Na2CoNiO4 (Pc)

The starting structure is that of Na2ZnGeO4 (Pc), with Zn replaced by Co, and Ge replaced by Ni.

VASP relaxed the atoms and the lattice in PBE+U, with PBE PAW potentials (O, Na_pv, Co, Ni_pv), a 520 eV cutoff, Gaussian smearing of 0.05 eV, U = 3.32 eV on Co d, U = 6.2 eV on Ni d and 5×4×3 k-points along the computed cell's own vectors. r2SCAN was run once at that geometry, with no U, from the same starting spins. The spins are collinear and spin–orbit coupling is left out, so no moment has an orbital part. An atom's moment is the part within a sphere round it, so the atoms' moments needn't add up to the cell's. In a test, such moments on V to Ni lay typically 0.2 to 0.4 μB from measured ordered moments. In a test, a search of spin orders like the one below ended with antiparallel spins for three in four known antiferromagnets, and with parallel ones for seven in eight ferromagnets.

Computing times, on virtual CPUs of a shared server
Method | k-points | Work | Runs | Total CPU time
PBE+U (VASP) | 5×4×3 | 1 cell of 16 atoms, relaxed | 23 | 21 h
r2SCAN (VASP) | 5×4×3 | 1 cell of 16 atoms, fixed geometry | 1 | 4 h
A total includes any relaxation, mostly from another method's geometry, and further runs for band edges, spin states, other properties or references, whose cells and meshes can differ.

The PBE+U formation energy is against the pure elements, each relaxed by the same method but with no U on Co or Ni. It includes the fitted corrections of Wang et al. (2021) that the Materials Project uses: −0.687 eV for each O, −1.638 eV for each Co and −2.541 eV for each Ni. In a test on known compounds, such values lay typically 0.05 eV per atom from measured enthalpies, and over 0.18 in one case of ten. It doesn't show whether the crystal is stable against other compounds.

Property | Method and value
Net spin moment of the 16-atom cell | PBE+U gives 14.00 μB, r2SCAN gives 14.00 μB
Formation energy | PBE+U gives −1.385 eV/atom
Volume | PBE+U gives 13.87 Å³ per atom

In PBE+U the state given has parallel spins, and a gap at the computed k-points. Its spins started with sizes of 4 μB on Co and 3 μB on Ni. The crystal was first relaxed from a start with parallel spins, and one other pattern of signs was then tried at that geometry. The first state is the one given. The other had antiparallel spins that don't cancel, with a net moment of 2.00 μB for this cell, and lay 162 meV per atom of Co or Ni above it. An order that wasn't tried may lie lower. The same was done from low starting moments on Co and Ni, which ended 23 meV per atom higher, with up to 1.8 μB on Co or Ni. The relaxation kept the symmetry of the atoms and their starting spins. Any distortions of under 0.02 Å were then averaged out.

The crystal is monoclinic (Pc). Its 16-atom cell in JSON:
{"lattice_angstrom": [[5.3798, 0.0, -0.0079], [0.0, 5.8463, 0.0], [-5.3749, 0.0, 7.0657]], "species": ["O", "O", "O", "O", "O", "O", "O", "O", "Na", "Na", "Na", "Na", "Co", "Co", "Ni", "Ni"], "fractional": [[0.6506, 0.2926, 0.7912], [0.6506, 0.7074, 0.2912], [0.308, 0.7896, 0.4717], [0.308, 0.2104, 0.9717], [0.9562, 0.8833, 0.0303], [0.1316, 0.6548, 0.7111], [0.1316, 0.3452, 0.2111], [0.9562, 0.1167, 0.5303], [0.4864, 0.8459, 0.9966], [0.7451, 0.3301, 0.2562], [0.4864, 0.1541, 0.4966], [0.7451, 0.6699, 0.7562], [0.0069, 0.1839, 0.0011], [0.0069, 0.8161, 0.5011], [0.2411, 0.6759, 0.2419], [0.2411, 0.3241, 0.7419]]}

Spin moments in μB, in the same order of atoms:
PBE+U: 0.40 0.40 0.40 0.40 0.36 0.36 0.36 0.36 0.01 0.01 0.01 0.01 3.19 3.19 1.88 1.88
r2SCAN: 0.45 0.45 0.45 0.45 0.39 0.41 0.41 0.39 0.00 0.00 0.00 0.00 3.12 3.12 1.81 1.81